Crystal record: Al5In3Se8 (Cm)

This crystal was derived from InSe (P63/mmc) by replacing 62.5% of the In by Al in an ordered pattern.

How was it computed?
The geometry is from r2SCAN+D3(BJ) (VASP, 450 eV cutoff) under symmetry constraints. Values from the hybrid HSE06+D3 (VASP) follow a separate relaxation.

Computing times, on virtual CPUs of a shared Intel Xeon server
Method | k-points | One run
r2SCAN+D3(BJ) (VASP) | 6×6×6 | 3.2 min on 12 CPUs
HSE06+D3 (VASP) | 3×3×3 | 20 min on 16 CPUs
One run is the wall time to compute the 16-atom cell from scratch, at fixed geometry with those k-points, plus any analysis of its bands, orbitals and charges, which differs between methods. Semilocal runs correct the energies, forces and stresses of HSE06+D3 (VASP) for a coarse k-mesh, and a single run's time leaves them out.

HSE06+D3 (VASP): In tests on layered crystals, this functional mostly had a layer's own lattice within 1%, but put the layers 2 to 3% too far apart. The HSE06+D3 k-mesh is coarse, which can put its gap about 0.1 eV off.

Where are the atoms?
data_Al5In3Se8
_symmetry_space_group_name_H-M 'Cm'
_symmetry_Int_Tables_number 8
_cell_length_a 34.031
_cell_length_b 3.827
_cell_length_c 6.641
_cell_angle_alpha 90
_cell_angle_beta 101.23
_cell_angle_gamma 90
loop_
_atom_site_label
_atom_site_fract_x
_atom_site_fract_y
_atom_site_fract_z
Se1 0.2984 0 0.9655
Se2 0.7987 0 0.4666
Se3 0.6979 0 0.0214
Se4 0.2015 0 0.5455
Se5 0.5532 0 0.8791
Se6 0.0504 0 0.3894
Se7 0.4519 0 0.1197
Se8 0.9524 0 0.6189
Al1 0.0882 0 0.7526
Al2 0.5806 0 0.2467
Al3 0.9232 0 0.2623
In1 0.4075 0 0.735
In2 0.843 0 0.1713
Al4 0.3272 0 0.6662
Al5 0.1661 0 0.8268
In3 0.6596 0 0.3332

What is known of its stability?
Its r2SCAN+D3(BJ) energy of mixing from InSe and AlSe in the P63/mmc structure is −8 meV/atom.

What does the calculation predict?
Property | Method and value
Band gap (eV) | r2SCAN+D3(BJ) gives 1.48, HSE06+D3 gives 1.99
Formation energy (eV/atom) | r2SCAN+D3(BJ) gives −0.765
Volume per atom (Å³) | r2SCAN+D3(BJ) gives 26.51, HSE06+D3 gives 27.05
Harmonic-mean hole mass (m_e) | r2SCAN+D3(BJ) gives 0.41

In r2SCAN+D3(BJ) the gap is indirect; the valence edge is mainly Se p.